AgHgVF6 (P-31c)

The starting structure is that of LiCdFeF6 (P-31c), with Fe replaced by V, Li replaced by Ag, and Cd replaced by Hg.

Method
VASP relaxed the atoms and the lattice in PBE+U, with PBE PAW potentials (F, V_pv, Ag, Hg), a 520 eV cutoff, Gaussian smearing of 0.05 eV, U = 3.25 eV on V d and 5×5×3 k-points along the computed cell's own vectors. r2SCAN was run once at that geometry, with no U, from the same starting spins. The spins are collinear and spin–orbit coupling is left out, so no moment has an orbital part. An atom's moment is the part within a sphere round it, so the atoms' moments needn't add up to the cell's. In a test, such moments on V to Ni lay typically 0.2 to 0.4 μB from measured ordered moments. In a test, a search of spin orders like the one below ended with antiparallel spins for three in four known antiferromagnets, and with parallel ones for seven in eight ferromagnets.

Computing times, on virtual CPUs of a shared Intel Xeon server
Method | k-points | Work | Runs | Total CPU time
PBE+U (VASP) | 5×5×3 | 1 cell of 18 atoms, relaxed | 4 | 88 min
r2SCAN (VASP) | 5×5×3 | 1 cell of 18 atoms, fixed geometry | 1 | 90 min
A total includes any relaxation, mostly from another method's geometry, and further runs for band edges, spin states, other properties or references, whose cells and meshes can differ.

The PBE+U formation energy is against the pure elements, each relaxed by the same method but with no U on V. It includes the fitted corrections of Wang et al. (2021) that the Materials Project uses: −0.462 eV for each F and −1.700 eV for each V. In a test on known compounds, such values lay typically 0.05 eV per atom from measured enthalpies, and over 0.18 in one case of ten. It doesn't show whether the crystal is stable against other compounds.

Structure
The crystal is trigonal, P-31c (No. 163), with a = 5.823 Å, c = 9.342 Å. These and the sites are of the conventional cell, and the computed one has 18 atoms.

Element | Site | Position | Spin moment in PBE+U (μB) | Spin moment in r2SCAN (μB)
F | 12i | 0.0594, 0.3778, 0.3704 | 0.00 | 0.00
V | 2c | 1/3, 2/3, 1/4 | 1.89 | 1.84
Ag | 2d | 2/3, 1/3, 1/4 | 0.00 | 0.00
Hg | 2b | 0, 0, 0 | 0.01 | 0.02

Results
Net spin moment of the 18-atom cell: PBE+U gives 4.00 μB, r2SCAN gives 4.02 μB
Formation energy: PBE+U gives −2.249 eV/atom
Volume: PBE+U gives 15.24 Å³ per atom

In PBE+U the state given has parallel spins, and a gap at the computed k-points. Its spins started with sizes of 3 μB on V. The crystal was first relaxed from a start with parallel spins, and one other pattern of signs was then tried at that geometry. The first state is the one given. The other had antiparallel spins that cancel, and lay within 1 meV per atom of V of it, above or below. So small a difference leaves the true order open. The relaxation kept the symmetry of the atoms and their starting spins. Any distortions of under 0.02 Å were then averaged out.